Relaxed structures: CoNiSi4

In CoNiSi4, one Co atom in 4 was replaced by Mn or Zn. All runs used one cell of 24 atoms, in which the atoms and the lattice relaxed.

Mn substituting for Co in CoNiSi4 (P4/mmm), 1 in 4, relaxed in PBEsol (VASP):
{"group": "I4/mmm", "cell": {"a": 7.561, "c": 10.692}, "sites": [["Co", "2b", 0, 0, 0.5], ["Co", "4c", 0, 0.5, 0], ["Mn", "2a", 0, 0, 0], ["Ni", "8f", 0.25, 0.25, 0.25], ["Si", "16n", 0, 0.25, 0.1227], ["Si", "16n", 0, 0.2501, 0.3768]]}

Zn substituting for Co in CoNiSi4 (P4/mmm), 1 in 4, relaxed in PBEsol (VASP):
{"group": "I4/mmm", "cell": {"a": 7.633, "c": 10.803}, "sites": [["Co", "2b", 0, 0, 0.5], ["Co", "4c", 0, 0.5, 0], ["Ni", "8f", 0.25, 0.25, 0.25], ["Si", "16n", 0, 0.2469, 0.3784], ["Si", "16n", 0, 0.2627, 0.1297], ["Zn", "2a", 0, 0, 0]]}
